Relaxed structures: Pd25Ge9

In Pd25Ge9, one Ge atom in 9 (8-fold site) was replaced by Sn or Sb. All runs used one cell of 34 atoms, in which the atoms and the lattice relaxed.

Pd25Ge9 (P-3), relaxed in r2SCAN+SOC:
{"group": "P-3", "cell": {"a": 7.409, "c": 10.638}, "sites": [["Ge", "1b", 0, 0, 0.5], ["Ge", "2d", "1/3", "2/3", 0.48], ["Ge", "6g", 0.0075, 0.6647, 0.1783], ["Pd", "1a", 0, 0, 0], ["Pd", "2c", 0, 0, 0.2509], ["Pd", "2d", "1/3", "2/3", 0.1071], ["Pd", "2d", "1/3", "2/3", 0.7431], ["Pd", "6g", 0.0707, 0.3436, 0.5804], ["Pd", "6g", 0.0724, 0.6928, 0.9312], ["Pd", "6g", 0.0923, 0.4184, 0.314]]}

Pd25Ge9 (P-3), relaxed in HSE06:
{"group": "P-3", "cell": {"a": 7.388, "c": 10.648}, "sites": [["Ge", "1b", 0, 0, 0.5], ["Ge", "2d", "1/3", "2/3", 0.4795], ["Ge", "6g", 0.008, 0.6647, 0.1786], ["Pd", "1a", 0, 0, 0], ["Pd", "2c", 0, 0, 0.2507], ["Pd", "2d", "1/3", "2/3", 0.1075], ["Pd", "2d", "1/3", "2/3", 0.7424], ["Pd", "6g", 0.0705, 0.3442, 0.5798], ["Pd", "6g", 0.0739, 0.6932, 0.9307], ["Pd", "6g", 0.0935, 0.4194, 0.3135]]}

Sn substituting for Ge (8-fold site) in Pd25Ge9 (P-3), 1 in 9, relaxed in r2SCAN:
{"group": "P-3", "cell": {"a": 7.413, "c": 10.761}, "sites": [["Ge", "2d", "1/3", "2/3", 0.4634], ["Ge", "6g", 0.0033, 0.6597, 0.1783], ["Pd", "1a", 0, 0, 0], ["Pd", "2c", 0, 0, 0.2453], ["Pd", "2d", "1/3", "2/3", 0.1127], ["Pd", "2d", "1/3", "2/3", 0.7474], ["Pd", "6g", 0.0676, 0.3649, 0.5774], ["Pd", "6g", 0.0762, 0.6933, 0.9348], ["Pd", "6g", 0.0857, 0.4017, 0.3088], ["Sn", "1b", 0, 0, 0.5]]}

Sn substituting for Ge (8-fold site) in Pd25Ge9 (P-3), 1 in 9, relaxed in PBEsol:
{"group": "P-3", "cell": {"a": 7.363, "c": 10.673}, "sites": [["Ge", "2d", "1/3", "2/3", 0.4618], ["Ge", "6g", 0.0035, 0.661, 0.1786], ["Pd", "1a", 0, 0, 0], ["Pd", "2c", 0, 0, 0.2452], ["Pd", "2d", "1/3", "2/3", 0.1143], ["Pd", "2d", "1/3", "2/3", 0.7465], ["Pd", "6g", 0.0651, 0.3647, 0.5767], ["Pd", "6g", 0.0764, 0.6929, 0.9354], ["Pd", "6g", 0.0811, 0.3979, 0.3088], ["Sn", "1b", 0, 0, 0.5]]}

Sn substituting for Ge (8-fold site) in Pd25Ge9 (P-3), 1 in 9, relaxed in r2SCAN+SOC:
{"group": "P-3", "cell": {"a": 7.414, "c": 10.758}, "sites": [["Ge", "2d", "1/3", "2/3", 0.4634], ["Ge", "6g", 0.0033, 0.6597, 0.1783], ["Pd", "1a", 0, 0, 0], ["Pd", "2c", 0, 0, 0.2453], ["Pd", "2d", "1/3", "2/3", 0.1126], ["Pd", "2d", "1/3", "2/3", 0.7475], ["Pd", "6g", 0.0676, 0.3648, 0.5774], ["Pd", "6g", 0.0759, 0.6932, 0.9348], ["Pd", "6g", 0.0856, 0.4017, 0.3089], ["Sn", "1b", 0, 0, 0.5]]}

Sn substituting for Ge (8-fold site) in Pd25Ge9 (P-3), 1 in 9, relaxed in HSE06:
{"group": "P-3", "cell": {"a": 7.392, "c": 10.775}, "sites": [["Ge", "2d", "1/3", "2/3", 0.4637], ["Ge", "6g", 0.0036, 0.6599, 0.1781], ["Pd", "1a", 0, 0, 0], ["Pd", "2c", 0, 0, 0.2451], ["Pd", "2d", "1/3", "2/3", 0.1124], ["Pd", "2d", "1/3", "2/3", 0.7469], ["Pd", "6g", 0.0681, 0.365, 0.5771], ["Pd", "6g", 0.0773, 0.6934, 0.934], ["Pd", "6g", 0.0882, 0.404, 0.3084], ["Sn", "1b", 0, 0, 0.5]]}

Sb substituting for Ge (8-fold site) in Pd25Ge9 (P-3), 1 in 9, relaxed in r2SCAN:
{"group": "P-3", "cell": {"a": 7.423, "c": 10.752}, "sites": [["Ge", "2d", "1/3", "2/3", 0.4667], ["Ge", "6g", 0.0044, 0.6599, 0.1773], ["Pd", "1a", 0, 0, 0], ["Pd", "2c", 0, 0, 0.2463], ["Pd", "2d", "1/3", "2/3", 0.1099], ["Pd", "2d", "1/3", "2/3", 0.7478], ["Pd", "6g", 0.0707, 0.3614, 0.5791], ["Pd", "6g", 0.0744, 0.6934, 0.934], ["Pd", "6g", 0.0893, 0.4079, 0.3092], ["Sb", "1b", 0, 0, 0.5]]}

Sb substituting for Ge (8-fold site) in Pd25Ge9 (P-3), 1 in 9, relaxed in PBEsol:
{"group": "P-3", "cell": {"a": 7.37, "c": 10.666}, "sites": [["Ge", "2d", "1/3", "2/3", 0.4649], ["Ge", "6g", 0.0045, 0.6613, 0.1776], ["Pd", "1a", 0, 0, 0], ["Pd", "2c", 0, 0, 0.2466], ["Pd", "2d", "1/3", "2/3", 0.1117], ["Pd", "2d", "1/3", "2/3", 0.7465], ["Pd", "6g", 0.0673, 0.3612, 0.578], ["Pd", "6g", 0.0749, 0.6929, 0.9345], ["Pd", "6g", 0.0844, 0.4035, 0.3092], ["Sb", "1b", 0, 0, 0.5]]}

Sb substituting for Ge (8-fold site) in Pd25Ge9 (P-3), 1 in 9, relaxed in r2SCAN+SOC:
{"group": "P-3", "cell": {"a": 7.424, "c": 10.749}, "sites": [["Ge", "2d", "1/3", "2/3", 0.467], ["Ge", "6g", 0.0044, 0.6599, 0.1772], ["Pd", "1a", 0, 0, 0], ["Pd", "2c", 0, 0, 0.2464], ["Pd", "2d", "1/3", "2/3", 0.1097], ["Pd", "2d", "1/3", "2/3", 0.748], ["Pd", "6g", 0.0707, 0.3612, 0.5793], ["Pd", "6g", 0.074, 0.6933, 0.9339], ["Pd", "6g", 0.0894, 0.4081, 0.3094], ["Sb", "1b", 0, 0, 0.5]]}

Sb substituting for Ge (8-fold site) in Pd25Ge9 (P-3), 1 in 9, relaxed in HSE06:
{"group": "P-3", "cell": {"a": 7.404, "c": 10.75}, "sites": [["Ge", "2d", "1/3", "2/3", 0.468], ["Ge", "6g", 0.0052, 0.6603, 0.1771], ["Pd", "1a", 0, 0, 0], ["Pd", "2c", 0, 0, 0.2465], ["Pd", "2d", "1/3", "2/3", 0.1091], ["Pd", "2d", "1/3", "2/3", 0.7478], ["Pd", "6g", 0.0722, 0.3605, 0.5795], ["Pd", "6g", 0.0746, 0.6936, 0.9329], ["Pd", "6g", 0.0922, 0.4109, 0.3096], ["Sb", "1b", 0, 0, 0.5]]}
